Relaxed structures: CdSnO2

In CdSnO2, every Cd atom was replaced by Zn or Ge. Each began in the structure of CdSnO2, and the atoms and the lattice relaxed within its symmetry.

CdSnO2 (P4mm), unstable to distortion according to a learned potential, relaxed in LDA (GPAW):
{"group": "P4mm", "cell": {"a": 3.832, "c": 4.327}, "sites": [["Cd", "1b", 0.5, 0.5, 0.7597], ["O", "2c", 0, 0.5, 0.0048], ["Sn", "1a", 0, 0, 0.2306]]}

CdSnO2 (P4mm), unstable to distortion according to a learned potential, relaxed in vdW-DF-cx (SIESTA) (doubtful: it relaxed to a cell whose proportions differ from the given one's by over 8%):
{"group": "P4mm", "cell": {"a": 4.046, "c": 4.113}, "sites": [["Cd", "1b", 0.5, 0.5, 0.767], ["O", "2c", 0, 0.5, 0.9962], ["Sn", "1a", 0, 0, 0.2407]]}

GeSnO2 (P4mm), unstable to distortion according to a learned potential, relaxed in vdW-DF-cx (SIESTA):
{"group": "P4mm", "cell": {"a": 3.753, "c": 4.541}, "sites": [["Ge", "1b", 0.5, 0.5, 0.7679], ["O", "2c", 0, 0.5, 0.9865], ["Sn", "1a", 0, 0, 0.2592]]}

GeSnO2 (P4mm), held on the lattice of CdSnO2, relaxed in rev-vdW-DF2 (VASP):
{"group": "P4mm", "cell": {"a": 3.974, "c": 4.41}, "sites": [["Ge", "1b", 0.5, 0.5, 0.7825], ["O", "2c", 0, 0.5, 0.9878], ["Sn", "1a", 0, 0, 0.2419]]}

GeSnO2 (P4mm), held on the lattice of CdSnO2, relaxed in LDA (GPAW):
{"group": "P4mm", "cell": {"a": 3.832, "c": 4.328}, "sites": [["Ge", "1b", 0.5, 0.5, 0.7759], ["O", "2c", 0, 0.5, 0.9882], ["Sn", "1a", 0, 0, 0.2476]]}

GeSnO2 (P4mm), held on the lattice of CdSnO2, relaxed in vdW-DF-cx (SIESTA) (doubtful: it relaxed to a cell whose proportions differ from the given one's by over 8%):
{"group": "P4mm", "cell": {"a": 4.046, "c": 4.114}, "sites": [["Ge", "1b", 0.5, 0.5, 0.7714], ["O", "2c", 0, 0.5, 0.9857], ["Sn", "1a", 0, 0, 0.2572]]}
